Relaxed structures: Ba2AgCuTe2F2

One point defect at a time was put into Ba2AgCuTe2F2: F vacancy (site 2 of 2); Ag vacancy; Te vacancy. The perfect cell has 32 atoms. Its lattice was held, and the atoms relaxed.

A neutral F vacancy (site 2 of 2) in Ba2AgCuTe2F2 (P-4m2), 32-atom cell, spin-polarized, relaxed in r2SCAN:
{"group": "I-4m2", "cell": {"a": 9.002, "c": 19.041}, "sites": [["Ag", "2c", 0, 0.5, 0.25], ["Ag", "2d", 0, 0.5, 0.75], ["Ag", "4e", 0, 0, 0.2489], ["Ba", "8i", 0, 0.2496, 0.4245], ["Ba", "8i", 0, 0.2547, 0.9235], ["Cu", "8h", 0.2472, 0.2528, 0.25], ["F", "2b", 0, 0, 0.5], ["F", "4f", 0, 0.5, 0.0004], ["F", "8g", 0.2498, 0.2498, 0.5], ["Te", "8i", 0, 0.2491, 0.6635], ["Te", "8i", 0, 0.2498, 0.1616]]}

A neutral F vacancy (site 2 of 2) in Ba2AgCuTe2F2 (P-4m2), 32-atom cell, spin-polarized, relaxed in PBEsol:
{"group": "I-4m2", "cell": {"a": 8.876, "c": 18.68}, "sites": [["Ag", "2c", 0, 0.5, 0.25], ["Ag", "2d", 0, 0.5, 0.75], ["Ag", "4e", 0, 0, 0.2487], ["Ba", "8i", 0, 0.2497, 0.4233], ["Ba", "8i", 0, 0.2556, 0.9217], ["Cu", "8h", 0.247, 0.253, 0.25], ["F", "2b", 0, 0, 0.5], ["F", "4f", 0, 0.5, 0.0004], ["F", "8g", 0.2493, 0.2493, 0], ["Te", "8i", 0, 0.2489, 0.6634], ["Te", "8i", 0, 0.2496, 0.161]]}

A neutral Ag vacancy in Ba2AgCuTe2F2 (P-4m2), 32-atom cell, relaxed in r2SCAN:
{"group": "I-4m2", "cell": {"a": 9.002, "c": 19.041}, "sites": [["Ag", "2b", 0, 0, 0.5], ["Ag", "4f", 0, 0.5, 0.5029], ["Ba", "8i", 0, 0.2477, 0.1753], ["Ba", "8i", 0, 0.2543, 0.6728], ["Cu", "8g", 0.2435, 0.2435, 0], ["F", "2c", 0, 0.5, 0.25], ["F", "2d", 0, 0.5, 0.75], ["F", "4e", 0, 0, 0.2517], ["F", "8h", 0.2486, 0.2514, 0.75], ["Te", "8i", 0, 0.2391, 0.9191], ["Te", "8i", 0, 0.2506, 0.414]]}

A neutral Ag vacancy in Ba2AgCuTe2F2 (P-4m2), 32-atom cell, relaxed in PBEsol:
{"group": "I-4m2", "cell": {"a": 8.876, "c": 18.68}, "sites": [["Ag", "2b", 0, 0, 0.5], ["Ag", "4f", 0, 0.5, 0.5028], ["Ba", "8i", 0, 0.2473, 0.1743], ["Ba", "8i", 0, 0.2551, 0.6714], ["Cu", "8g", 0.2473, 0.2473, 0], ["F", "2c", 0, 0.5, 0.25], ["F", "2d", 0, 0.5, 0.75], ["F", "4e", 0, 0, 0.2519], ["F", "8h", 0.2486, 0.2514, 0.75], ["Te", "8i", 0, 0.2375, 0.9197], ["Te", "8i", 0, 0.2506, 0.4134]]}

A neutral Te vacancy in Ba2AgCuTe2F2 (P-4m2), 32-atom cell, relaxed in r2SCAN:
{"group": "Imm2", "cell": {"a": 9.002, "b": 9.002, "c": 19.041}, "sites": [["Ag", "4c", 0.1523, 0.5, 0.732], ["Ag", "4c", 0.2469, 0.5, 0.2531], ["Ba", "2a", 0, 0, 0.4262], ["Ba", "2a", 0, 0, 0.9243], ["Ba", "2b", 0, 0.5, 0.4212], ["Ba", "2b", 0, 0.5, 0.9265], ["Ba", "8e", 0.248, 0.2479, 0.0785], ["Cu", "4d", 0, 0.2431, 0.7513], ["Cu", "4d", 0, 0.2532, 0.2512], ["F", "4c", 0.2447, 0.5, 0.5024], ["F", "4c", 0.2494, 0, 0.5022], ["F", "4d", 0, 0.2478, 0.0017], ["F", "4d", 0, 0.2567, 0.5032], ["Te", "2a", 0, 0, 0.1748], ["Te", "2a", 0, 0, 0.6638], ["Te", "2b", 0, 0.5, 0.1623], ["Te", "8e", 0.2491, 0.2601, 0.8325]]}

A neutral Te vacancy in Ba2AgCuTe2F2 (P-4m2), 32-atom cell, relaxed in PBEsol:
{"group": "Imm2", "cell": {"a": 8.876, "b": 8.876, "c": 18.68}, "sites": [["Ag", "4c", 0.1549, 0, 0.7329], ["Ag", "4c", 0.2478, 0, 0.2529], ["Ba", "2a", 0, 0, 0.4199], ["Ba", "2a", 0, 0, 0.9259], ["Ba", "2b", 0, 0.5, 0.4256], ["Ba", "2b", 0, 0.5, 0.9229], ["Ba", "8e", 0.2481, 0.2532, 0.0799], ["Cu", "4d", 0, 0.2414, 0.2515], ["Cu", "4d", 0, 0.2588, 0.75], ["F", "4c", 0.2449, 0, 0.502], ["F", "4c", 0.2494, 0.5, 0.5024], ["F", "4d", 0, 0.2432, 0.503], ["F", "4d", 0, 0.2525, 0.0021], ["Te", "2a", 0, 0, 0.1615], ["Te", "2b", 0, 0.5, 0.1772], ["Te", "2b", 0, 0.5, 0.6626], ["Te", "8e", 0.2486, 0.2388, 0.8321]]}
